Relaxed structures: LaNiO3

In LaNiO3, a fraction x of the La atoms was replaced by Ce. Every composition used one cell of 10 atoms with 2 of these sites, and the atoms and the lattice relaxed.

LaNiO3 (R-3c), spin-polarized, relaxed in MS0 (VASP) (doubtful):
{"group": "R-3c", "cell": {"a": 5.477, "c": 13.095}, "sites": [["La", "6a", 0, 0, 0.25], ["Ni", "6b", 0, 0, 0], ["O", "18e", 0, 0.4397, 0.25]]}

LaCeNi2O6 (R32), unstable to distortion according to a learned potential, relaxed in r2SCAN (our DFT code):
{"group": "R32", "cell": {"a": 5.439, "c": 12.944}, "sites": [["Ce", "3a", 0, 0, 0], ["La", "3b", 0, 0, 0.5], ["Ni", "6c", 0, 0, 0.2502], ["O", "9d", 0, 0.4195, 0], ["O", "9e", 0, 0.5582, 0.5]]}

LaCeNi2O6 (R32), unstable to distortion according to a learned potential, relaxed in MS0 (VASP):
{"group": "R32", "cell": {"a": 5.451, "c": 12.974}, "sites": [["Ce", "3a", 0, 0, 0], ["La", "3b", 0, 0, 0.5], ["Ni", "6c", 0, 0, 0.25], ["O", "9d", 0, 0.4154, 0], ["O", "9e", 0, 0.5642, 0.5]]}

CeNiO3 (R-3c), spin-polarized, unstable to distortion according to a learned potential, relaxed in PBEsol (our DFT code):
{"group": "R-3c", "cell": {"a": 5.444, "c": 12.561}, "sites": [["Ce", "6a", 0, 0, 0.25], ["Ni", "6b", 0, 0, 0], ["O", "18e", 0, 0.413, 0.25]]}

CeNiO3 (R-3c), spin-polarized, unstable to distortion according to a learned potential, relaxed in r2SCAN (our DFT code) (doubtful):
{"group": "R-3c", "cell": {"a": 5.52, "c": 12.914}, "sites": [["Ce", "6a", 0, 0, 0.25], ["Ni", "6b", 0, 0, 0], ["O", "18e", 0, 0.3934, 0.25]]}

CeNiO3 (R-3c), spin-polarized, unstable to distortion according to a learned potential, relaxed in MS0 (VASP):
{"group": "R-3c", "cell": {"a": 5.441, "c": 12.892}, "sites": [["Ce", "6a", 0, 0, 0.25], ["Ni", "6b", 0, 0, 0], ["O", "18e", 0, 0.4204, 0.25]]}

CeNiO3 (R-3c), spin-polarized, unstable to distortion according to a learned potential, relaxed in HISS (our DFT code) (doubtful):
{"group": "R-3c", "cell": {"a": 5.518, "c": 12.944}, "sites": [["Ce", "6a", 0, 0, 0.25], ["Ni", "6b", 0, 0, 0], ["O", "18e", 0, 0.3814, 0.25]]}
